Relaxed structures: NiB

In NiB, one Ni atom in 12 was replaced by Co, Cu or Ag. All runs used one cell of 24 atoms, in which the atoms and the lattice relaxed.

Co substituting for Ni in NiB (Cmcm), 1 in 12, relaxed in PBEsol:
{"group": "Imm2", "cell": {"a": 5.935, "b": 8.671, "c": 7.288}, "sites": [["B", "2a", 0, 0, 0.7], ["B", "2b", 0, 0.5, 0.1924], ["B", "4c", 0.2498, 0, 0.5578], ["B", "4d", 0, 0.165, 0.1923], ["B", "4d", 0, 0.3333, 0.6923], ["B", "8e", 0.2494, 0.1644, 0.0553], ["Co", "2a", 0, 0, 0.9807], ["Ni", "2b", 0, 0.5, 0.4767], ["Ni", "4c", 0.2494, 0.5, 0.7727], ["Ni", "4d", 0, 0.1651, 0.4788], ["Ni", "4d", 0, 0.3337, 0.9781], ["Ni", "8e", 0.2495, 0.3313, 0.2712]]}

Cu substituting for Ni in NiB (Cmcm), 1 in 12, relaxed in PBEsol:
{"group": "Imm2", "cell": {"a": 5.941, "b": 8.721, "c": 7.325}, "sites": [["B", "2a", 0, 0, 0.8063], ["B", "2b", 0, 0.5, 0.3163], ["B", "4c", 0.249, 0, 0.9454], ["B", "4d", 0, 0.1676, 0.3051], ["B", "4d", 0, 0.3298, 0.806], ["B", "8e", 0.2486, 0.1705, 0.4399], ["Cu", "2b", 0, 0.5, 0.0259], ["Ni", "2a", 0, 0, 0.5192], ["Ni", "4c", 0.2484, 0.5, 0.7303], ["Ni", "4d", 0, 0.1664, 0.0223], ["Ni", "4d", 0, 0.3318, 0.5227], ["Ni", "8e", 0.2499, 0.3364, 0.2273]]}

Ag substituting for Ni in NiB (Cmcm), 1 in 12, relaxed in PBEsol:
{"group": "Imm2", "cell": {"a": 5.964, "b": 8.877, "c": 7.382}, "sites": [["Ag", "2a", 0, 0, 0.9669], ["B", "2a", 0, 0, 0.6705], ["B", "2b", 0, 0.5, 0.1938], ["B", "4c", 0.2465, 0.5, 0.0553], ["B", "4d", 0, 0.1753, 0.1982], ["B", "4d", 0, 0.3327, 0.6968], ["B", "8e", 0.2441, 0.3244, 0.5623], ["Ni", "2b", 0, 0.5, 0.4824], ["Ni", "4c", 0.2495, 0.5, 0.7712], ["Ni", "4d", 0, 0.168, 0.4771], ["Ni", "4d", 0, 0.3341, 0.9782], ["Ni", "8e", 0.2447, 0.3335, 0.2709]]}
